Relaxed structures: ScPt5Sb

In ScPt5Sb, a fraction x of the Sb atoms was replaced by As. Every composition used one cell of 14 atoms with 2 of these sites, and the atoms and the lattice relaxed.

ScPt5Sb (P4/mmm), relaxed in vdW-DF3-opt1 (Quantum ESPRESSO):
{"group": "P4/mmm", "cell": {"a": 4.008, "c": 7.486}, "sites": [["Pt", "1c", 0.5, 0.5, 0], ["Pt", "4i", 0, 0.5, 0.2603], ["Sb", "1d", 0.5, 0.5, 0.5], ["Sc", "1a", 0, 0, 0]]}

Sc2Pt10SbAs (I4/mmm), relaxed in PBEsol (our DFT code):
{"group": "I4/mmm", "cell": {"a": 5.657, "c": 14.438}, "sites": [["As", "2b", 0, 0, 0.5], ["Pt", "4e", 0, 0, 0.2476], ["Pt", "16m", 0.2456, 0.2456, 0.385], ["Sb", "2a", 0, 0, 0], ["Sc", "4d", 0, 0.5, 0.25]]}

Sc2Pt10SbAs (I4/mmm), relaxed in vdW-DF3-opt1 (Quantum ESPRESSO):
{"group": "I4/mmm", "cell": {"a": 5.671, "c": 14.544}, "sites": [["As", "2b", 0, 0, 0.5], ["Pt", "4e", 0, 0, 0.2479], ["Pt", "16m", 0.246, 0.246, 0.3843], ["Sb", "2a", 0, 0, 0], ["Sc", "4d", 0, 0.5, 0.25]]}

ScPt5As (P4/mmm), relaxed in vdW-DF3-opt1 (Quantum ESPRESSO):
{"group": "P4/mmm", "cell": {"a": 4.002, "c": 7.06}, "sites": [["As", "1d", 0.5, 0.5, 0.5], ["Pt", "1c", 0.5, 0.5, 0], ["Pt", "4i", 0, 0.5, 0.2781], ["Sc", "1a", 0, 0, 0]]}
